Relaxed structures: Cr7Ga

In Cr7Ga, every Ga atom was replaced by Al, Sn or Pb. Each began in the structure of Cr7Ga, and the atoms and the lattice relaxed within its symmetry.

Cr7Al (I4/mmm), relaxed in r2SCAN (doubtful: the cells may be in different spin or electronic states, so their differences needn't come from the stated change):
{"group": "I4/mmm", "cell": {"a": 4.027, "c": 11.486}, "sites": [["Al", "2b", 0, 0, 0.5], ["Cr", "2a", 0, 0, 0], ["Cr", "4e", 0, 0, 0.2536], ["Cr", "8g", 0, 0.5, 0.1314]]}

Cr7Sn (I4/mmm), spin-polarized, relaxed in r2SCAN (doubtful):
{"group": "I4/mmm", "cell": {"a": 4.267, "c": 12.92}, "sites": [["Cr", "2a", 0, 0, 0], ["Cr", "4e", 0, 0, 0.25], ["Cr", "8g", 0, 0.5, 0.1358], ["Sn", "2b", 0, 0, 0.5]]}

Cr7Pb (I4/mmm), spin-polarized, relaxed in r2SCAN (doubtful):
{"group": "I4/mmm", "cell": {"a": 4.251, "c": 14.208}, "sites": [["Cr", "2a", 0, 0, 0], ["Cr", "4e", 0, 0, 0.2473], ["Cr", "8g", 0, 0.5, 0.147], ["Pb", "2b", 0, 0, 0.5]]}

Cr7Pb (I4/mmm), held on the lattice of Cr7Ga, spin-polarized, relaxed in PBEsol (doubtful):
{"group": "I4/mmm", "cell": {"a": 4.036, "c": 11.445}, "sites": [["Cr", "2a", 0, 0, 0], ["Cr", "4e", 0, 0, 0.2511], ["Cr", "8g", 0, 0.5, 0.1385], ["Pb", "2b", 0, 0, 0.5]]}

Cr7Pb (I4/mmm), held on the lattice of Cr7Ga, spin-polarized, relaxed in r2SCAN (doubtful):
{"group": "I4/mmm", "cell": {"a": 4.21, "c": 11.911}, "sites": [["Cr", "2a", 0, 0, 0], ["Cr", "4e", 0, 0, 0.2495], ["Cr", "8g", 0, 0.5, 0.1363], ["Pb", "2b", 0, 0, 0.5]]}
